Relaxed structures: EuZn2Si2

In EuZn2Si2, a fraction x of the Si atoms was replaced by Ge. Every composition used one cell of 10 atoms with 4 of these sites, and the atoms and the lattice relaxed.

EuZn2Si2 (Fmmm), spin-polarized, relaxed in PBEsol:
{"group": "Fmmm", "cell": {"a": 5.86, "b": 5.865, "c": 10.167}, "sites": [["Eu", "4a", 0, 0, 0], ["Si", "8i", 0, 0, 0.3848], ["Zn", "8f", 0.25, 0.25, 0.25]]}

EuZn2Ge2 (I4/mmm), spin-polarized, relaxed in PBEsol:
{"group": "I4/mmm", "cell": {"a": 4.189, "c": 10.74}, "sites": [["Eu", "2a", 0, 0, 0], ["Ge", "4e", 0, 0, 0.3834], ["Zn", "4d", 0, 0.5, 0.25]]}
